Relaxed structures: Ba3Cr2O8

Biaxial strain was applied to Ba3Cr2O8 in the (10-10) plane. Positive strain is tensile. The atoms and the rest of the lattice relaxed, so that the only stress is the imposed one.

Ba3Cr2O8 (R-3m), spin-polarized, relaxed in LDA (SIESTA):
{"group": "R-3m", "cell": {"a": 5.608, "c": 21.17}, "sites": [["Ba", "3a", 0, 0, 0], ["Ba", "6c", 0, 0, 0.2061], ["Cr", "6c", 0, 0, 0.4073], ["O", "6c", 0, 0, 0.3281], ["O", "18h", 0.0061, 0.5031, 0.2314]]}

Ba3Cr2O8 (R-3m), +0.75% biaxial strain in the (10-10) plane, spin-polarized, relaxed in r2SCAN (our DFT code):
{"group": "C2/m", "cell": {"a": 9.875, "b": 5.787, "c": 7.893, "beta": 114.54}, "sites": [["Ba", "2a", 0, 0, 0], ["Ba", "4i", 0.2065, 0, 0.619], ["Cr", "4i", 0.0935, 0.5, 0.779], ["O", "4i", 0.1735, 0.5, 0.0135], ["O", "4i", 0.2268, 0.5, 0.6951], ["O", "8j", 0.0145, 0.2602, 0.302]]}

Ba3Cr2O8 (R-3m), +0.75% biaxial strain in the (10-10) plane, spin-polarized, relaxed in PBEsol (our DFT code):
{"group": "C2/m", "cell": {"a": 9.771, "b": 5.727, "c": 7.825, "beta": 114.46}, "sites": [["Ba", "2a", 0, 0, 0], ["Ba", "4i", 0.2063, 0, 0.6186], ["Cr", "4i", 0.0936, 0.5, 0.7797], ["O", "4i", 0.1742, 0.5, 0.0158], ["O", "4i", 0.2281, 0.5, 0.6949], ["O", "8j", 0.0155, 0.2582, 0.3026]]}

Ba3Cr2O8 (R-3m), +0.75% biaxial strain in the (10-10) plane, spin-polarized, relaxed in LDA (SIESTA):
{"group": "C2/m", "cell": {"a": 9.641, "b": 5.649, "c": 7.796, "beta": 114.21}, "sites": [["Ba", "2a", 0, 0, 0], ["Ba", "4i", 0.206, 0, 0.6189], ["Cr", "4i", 0.0932, 0.5, 0.7787], ["O", "4i", 0.174, 0.5, 0.0149], ["O", "4i", 0.2289, 0.5, 0.6932], ["O", "8j", 0.0167, 0.2559, 0.3044]]}

Ba3Cr2O8 (R-3m), +1.5% biaxial strain in the (10-10) plane, spin-polarized, relaxed in r2SCAN (our DFT code):
{"group": "C2/m", "cell": {"a": 9.799, "b": 5.83, "c": 7.923, "beta": 114.08}, "sites": [["Ba", "2a", 0, 0, 0], ["Ba", "4i", 0.2067, 0, 0.6203], ["Cr", "4i", 0.0944, 0.5, 0.7798], ["O", "4i", 0.1701, 0.5, 0.0126], ["O", "4i", 0.2264, 0.5, 0.6926], ["O", "8j", 0.0112, 0.2583, 0.2991]]}

Ba3Cr2O8 (R-3m), +1.5% biaxial strain in the (10-10) plane, spin-polarized, relaxed in PBEsol (our DFT code):
{"group": "C2/m", "cell": {"a": 9.699, "b": 5.77, "c": 7.854, "beta": 113.99}, "sites": [["Ba", "2a", 0, 0, 0], ["Ba", "4i", 0.2069, 0, 0.6199], ["Cr", "4i", 0.0943, 0.5, 0.7802], ["O", "4i", 0.1763, 0.5, 0.0147], ["O", "4i", 0.229, 0.5, 0.6939], ["O", "8j", 0.015, 0.2596, 0.3011]]}

Ba3Cr2O8 (R-3m), +1.5% biaxial strain in the (10-10) plane, spin-polarized, relaxed in LDA (SIESTA):
{"group": "C2/m", "cell": {"a": 9.571, "b": 5.692, "c": 7.829, "beta": 113.8}, "sites": [["Ba", "2a", 0, 0, 0], ["Ba", "4i", 0.2063, 0, 0.6198], ["Cr", "4i", 0.0938, 0.5, 0.7794], ["O", "4i", 0.1758, 0.5, 0.014], ["O", "4i", 0.2296, 0.5, 0.6925], ["O", "8j", 0.0165, 0.2572, 0.3029]]}

Ba3Cr2O8 (R-3m), +2.25% biaxial strain in the (10-10) plane, spin-polarized, relaxed in r2SCAN (our DFT code):
{"group": "C2/m", "cell": {"a": 9.731, "b": 5.873, "c": 7.951, "beta": 113.58}, "sites": [["Ba", "2a", 0, 0, 0], ["Ba", "4i", 0.2075, 0, 0.6218], ["Cr", "4i", 0.0951, 0.5, 0.7802], ["O", "4i", 0.172, 0.5, 0.0115], ["O", "4i", 0.2273, 0.5, 0.6917], ["O", "8j", 0.0108, 0.2598, 0.2976]]}

Ba3Cr2O8 (R-3m), +2.25% biaxial strain in the (10-10) plane, spin-polarized, relaxed in PBEsol (our DFT code):
{"group": "C2/m", "cell": {"a": 9.631, "b": 5.812, "c": 7.882, "beta": 113.5}, "sites": [["Ba", "2a", 0, 0, 0], ["Ba", "4i", 0.2077, 0, 0.6214], ["Cr", "4i", 0.0952, 0.5, 0.7808], ["O", "4i", 0.1784, 0.5, 0.0138], ["O", "4i", 0.2299, 0.5, 0.6928], ["O", "8j", 0.0143, 0.261, 0.2993]]}

Ba3Cr2O8 (R-3m), +2.25% biaxial strain in the (10-10) plane, spin-polarized, relaxed in LDA (SIESTA):
{"group": "C2/m", "cell": {"a": 9.503, "b": 5.734, "c": 7.858, "beta": 113.32}, "sites": [["Ba", "2a", 0, 0, 0], ["Ba", "4i", 0.2067, 0, 0.6207], ["Cr", "4i", 0.0946, 0.5, 0.7801], ["O", "4i", 0.1779, 0.5, 0.0131], ["O", "4i", 0.2305, 0.5, 0.6915], ["O", "8j", 0.0158, 0.2585, 0.3012]]}

Ba3Cr2O8 (R-3m), +2.25% biaxial strain in the (10-10) plane, other dimensions held, spin-polarized, relaxed in r2SCAN (our DFT code):
{"group": "C2/m", "cell": {"a": 9.948, "b": 5.873, "c": 8.006, "beta": 114.47}, "sites": [["Ba", "2a", 0, 0, 0], ["Ba", "4i", 0.2074, 0, 0.6219], ["Cr", "4i", 0.0945, 0.5, 0.7799], ["O", "4i", 0.1693, 0.5, 0.0112], ["O", "4i", 0.2255, 0.5, 0.6946], ["O", "8j", 0.0101, 0.2595, 0.2982]]}

Ba3Cr2O8 (R-3m), +2.25% biaxial strain in the (10-10) plane, other dimensions held, spin-polarized, relaxed in PBEsol (our DFT code):
{"group": "C2/m", "cell": {"a": 9.846, "b": 5.812, "c": 7.939, "beta": 114.42}, "sites": [["Ba", "2a", 0, 0, 0], ["Ba", "4i", 0.2078, 0, 0.6214], ["Cr", "4i", 0.0944, 0.5, 0.7802], ["O", "4i", 0.1753, 0.5, 0.0133], ["O", "4i", 0.2278, 0.5, 0.6958], ["O", "8j", 0.0143, 0.2609, 0.3002]]}

Ba3Cr2O8 (R-3m), +2.25% biaxial strain in the (10-10) plane, other dimensions held, spin-polarized, relaxed in LDA (SIESTA):
{"group": "C2/m", "cell": {"a": 9.712, "b": 5.734, "c": 7.909, "beta": 114.16}, "sites": [["Ba", "2a", 0, 0, 0], ["Ba", "4i", 0.2072, 0, 0.621], ["Cr", "4i", 0.0939, 0.5, 0.7792], ["O", "4i", 0.175, 0.5, 0.0123], ["O", "4i", 0.2286, 0.5, 0.694], ["O", "8j", 0.0156, 0.2584, 0.3021]]}
